Tetragonal V5MoNi2 from first principles

V5MoNi2 was modelled from V3Ni (Pm-3n) by replacing 16.7% of the V by Mo in an ordered pattern.

Our DFT code relaxed the cell in PBEsol, with our DFT code's soft PAW datasets, plane waves to 420 eV, Gaussian smearing of 0.1 eV. A copy was also relaxed with the machine-learned potential PET-OMat-S.

Computing times, on virtual CPUs of a shared Intel Xeon server
Method | k-points | One run
PBEsol (our DFT code) | 8×8×8 | 88 s on 1 CPU
OFR2 (VASP) | 8×8×8 | not given
r2SCAN (our DFT code) | 8×8×8 | 86 s on 1 CPU
PET-OMat-S | n/a | under 1 s on 1 CPU
One run is the wall time to compute the 8-atom cell from scratch, at fixed geometry with those k-points, plus any analysis of its bands, orbitals and charges, which differs between methods.

The properties listed below are for a state with no moment on Ni. The density of states is a broadened average over interpolated bands, and can be 20% or more from the value at the Fermi level itself.

The crystal is tetragonal (P-4m2). Its primitive cell in POSCAR format:
V5MoNi2
1.0
4.6758 0 0
0 4.6394 0
0 0 4.6394
Mo V Ni
1 5 2
Direct
0.25 0 0.5
0.75 0 0.5
0.4971 0.7475 0
0.4971 0.2525 0
0.0029 0.5 0.7525
0.0029 0.5 0.2475
0.9859 0 0
0.5141 0.5 0.5

Property | Method and value
Formation energy (eV/atom) | PBEsol gives −0.141, PET-OMat-S gives −0.141
Volume per atom (Å³) | PBEsol gives 12.58, PET-OMat-S gives 12.99
Bulk modulus (GPa) | PBEsol gives 226, PET-OMat-S gives 196
Density of states within 0.4 eV of E_F (states/eV per atom) | PBEsol gives 1.31
Shear modulus (GPa) | PBEsol gives 101, PET-OMat-S gives 93
Debye temperature from elasticity (K) | PBEsol gives 519, PET-OMat-S gives 497

It has no band gap in PBEsol, and the states at the Fermi level are mainly V d.

At 0 K, PBEsol finds no imaginary vibration at the zone centre. Its PBEsol energy of mixing from V3Ni and Mo3Ni in the Pm-3n structure is +3 meV/atom.